Monoclinic Ir3SnO8 from first principles

The starting structure is that of IrO2 (P4_2/mnm), with 1/4 of the Ir replaced by Sn in one ordered arrangement.

PBEsol: plane-wave DFT (our DFT code), gave the structure
MACE-MPA-0: machine-learned potential, relaxed for itself

Computing times, on virtual CPUs of a shared Intel Xeon (Granite Rapids) server
Method | k-points | One run
PBEsol (our DFT code) | 7×11×4 | 2.6 min on 1 CPU
r2SCAN+rVV10 (VASP) | 7×11×4 | not given
MACE-MPA-0 | n/a | under 1 s on 1 CPU
One run is the wall time to compute the 12-atom cell from scratch, at fixed geometry with those k-points, plus any analysis of its bands, orbitals and charges, which differs between methods.

The density of states is a broadened average over interpolated bands, and can be 20% or more from the value at the Fermi level itself. The k-mesh alone can make changes of about 3% in the density of states, so its trend here is hardly resolved.

The crystal is monoclinic (P2/m). Its primitive cell in extended XYZ format, in Å:
12
Lattice="4.5531 0 -0.0026 0 3.1758 0 -0.0052 0 9.0882" pbc="T T T"
O 3.182 0 0.934
O 3.71 1.588 7.586
O 1.366 0 8.152
O 0.838 1.588 1.5
O 3.134 0 5.376
O 3.687 1.588 3.199
O 1.414 0 3.709
O 0.86 1.588 5.886
Sn 2.277 1.588 -0.001
Ir -0.003 0 6.717
Ir 2.274 1.588 4.543
Ir 4.551 0 2.368

Property | PBEsol | MACE-MPA-0
Formation energy (eV/atom) | −1.056 | −1.097
Volume per atom (Å³) | 10.95 | 11.55
Bulk modulus (GPa) | n/a | 211
Density of states within 0.4 eV of E_F (states/eV per atom) | 0.41 | n/a

It has no band gap in PBEsol, and the states at the Fermi level are mainly Ir d and O p.

At 0 K, MACE-MPA-0 finds no imaginary vibration in a supercell of 48 atoms.